Relaxed structures: Ga5AlN6

One point defect at a time was put into Ga5AlN6: N vacancy (site 2 of 6); Ga vacancy (site 4 of 5); Cu interstitial. The perfect cell has 36 atoms. Its lattice was held, and the atoms relaxed.

Ga5AlN6 (Cm), relaxed in PBE (VASP):
{"group": "Cm", "cell": {"a": 11.805, "b": 3.203, "c": 7.611, "beta": 105.2}, "sites": [["Al", "2a", 0.277, 0, 0.0561], ["Ga", "2a", 0.0557, 0.5, 0.1104], ["Ga", "2a", 0.1115, 0.5, 0.724], ["Ga", "2a", 0.2225, 0, 0.4435], ["Ga", "2a", 0.3878, 0.5, 0.7804], ["Ga", "2a", 0.4433, 0.5, 0.3877], ["N", "2a", 0.0137, 0, 0.6532], ["N", "2a", 0.07, 0, 0.263], ["N", "2a", 0.1859, 0.5, 0.9892], ["N", "2a", 0.2366, 0.5, 0.5961], ["N", "2a", 0.3459, 0, 0.3122], ["N", "2a", 0.4, 0, 0.9342]]}

A neutral N vacancy (site 2 of 6) in Ga5AlN6 (Cm), 36-atom cell, spin-polarized, relaxed in PBE (VASP):
35
Lattice="-5.9024 -4.8046 -0.0009 5.9024 -4.8046 0.0009 -1.9966 0 7.3447" pbc="T T T"
Al 3.162 -6.406 0.415
Al -2.745 -4.811 0.404
Al 3.157 -3.196 0.404
Ga 0.438 -8.008 0.815
Ga 0.438 -4.804 0.815
Ga 0.436 -1.602 0.811
N 0.296 -6.406 1.939
N -5.601 -4.806 1.93
N 0.302 -3.202 1.931
N -2.446 -8.013 2.289
N -2.446 -4.799 2.289
N -2.435 -1.602 2.294
Ga 4.463 -4.802 2.848
Ga -1.44 -3.205 2.847
Ga -1.449 -6.406 2.878
Ga 1.747 -6.406 3.252
Ga -4.166 -4.799 3.257
Ga 1.737 -3.208 3.258
N -4.286 -6.406 4.377
N 1.591 -4.813 4.38
N -4.312 -3.195 4.379
N -7.045 -4.784 4.798
N -1.142 -3.223 4.799
Ga -0.158 -7.94 5.316
Ga -0.158 -4.872 5.316
Ga -0.122 -1.602 5.32
Ga -2.833 -6.406 5.711
Ga 3.017 -4.806 5.73
Ga -2.885 -3.201 5.729
N -3.039 -8.006 6.857
N -3.039 -4.806 6.857
N -3.042 -1.602 6.86
N -5.684 -6.406 7.263
N 0.222 -4.806 7.274
N -5.681 -3.202 7.273

A neutral Ga vacancy (site 4 of 5) in Ga5AlN6 (Cm), 36-atom cell, spin-polarized, relaxed in PBE (VASP):
35
Lattice="-5.9024 -4.8046 -0.0009 5.9024 -4.8046 0.0009 -1.9966 0 7.3447" pbc="T T T"
Al 3.161 -6.427 0.425
Al -2.775 -4.805 0.422
Al 3.161 -3.182 0.425
Ga 0.437 -7.995 0.791
Ga 0.437 -1.614 0.791
N -5.6 -4.805 1.922
N 0.286 -6.55 2.039
N 0.286 -3.059 2.039
N -2.441 -8.007 2.297
N -2.449 -4.805 2.294
N -2.441 -1.602 2.297
Ga -1.452 -6.393 2.849
Ga 4.466 -4.805 2.845
Ga -1.452 -3.216 2.849
Ga 1.755 -6.385 3.255
Ga -4.173 -4.805 3.261
Ga 1.755 -3.224 3.255
N -4.296 -6.411 4.376
N 1.607 -4.805 4.379
N -4.296 -3.199 4.376
N -1.144 -6.405 4.802
N -7.044 -4.805 4.797
N -1.144 -3.204 4.802
Ga -0.125 -8.006 5.314
Ga -0.145 -4.805 5.323
Ga -0.125 -1.603 5.314
Ga -2.864 -6.41 5.738
Ga 3.013 -4.805 5.74
Ga -2.864 -3.199 5.738
N -3.207 -4.805 6.727
N -3.039 -8 6.859
N -3.039 -1.609 6.859
N 0.418 -4.805 7.171
N -5.695 -6.41 7.265
N -5.695 -3.199 7.265

A neutral Cu interstitial in Ga5AlN6 (Cm), 36-atom cell, relaxed in PBE (VASP):
37
Lattice="-5.9024 -4.8046 -0.0009 5.9024 -4.8046 0.0009 -1.9966 0 7.3447" pbc="T T T"
Al 3.198 -6.399 0.449
Al 3.198 -3.211 0.449
Al -2.557 -4.805 0.498
Ga 0.513 -4.805 0.844
Ga 0.424 -7.961 0.904
Ga 0.424 -1.648 0.904
N 0.343 -6.381 1.986
N -5.569 -4.805 1.993
N 0.343 -3.228 1.986
N -2.393 -8.005 2.313
N -2.379 -4.805 2.35
N -2.393 -1.604 2.313
Ga -1.406 -6.405 2.888
Ga 4.488 -4.805 2.851
Ga -1.406 -3.204 2.888
Ga 1.809 -6.397 3.274
Ga -4.11 -4.805 3.275
Ga 1.809 -3.213 3.274
N -4.207 -6.414 4.38
N 1.624 -4.805 4.393
N -4.207 -3.196 4.38
N -1.106 -6.385 4.824
N -7.002 -4.805 4.759
N -1.106 -3.224 4.824
Ga -0.027 -7.918 5.241
Ga -0.027 -1.691 5.241
Ga -0.092 -4.805 5.352
Ga -2.831 -6.412 5.769
Ga 2.982 -4.805 5.753
Ga -2.831 -3.197 5.769
Cu -6.643 -4.805 6.749
N -3.034 -7.986 6.896
N -2.943 -4.805 6.885
N -3.034 -1.623 6.896
N -5.577 -6.427 7.312
N 0.274 -4.805 7.297
N -5.577 -3.182 7.312
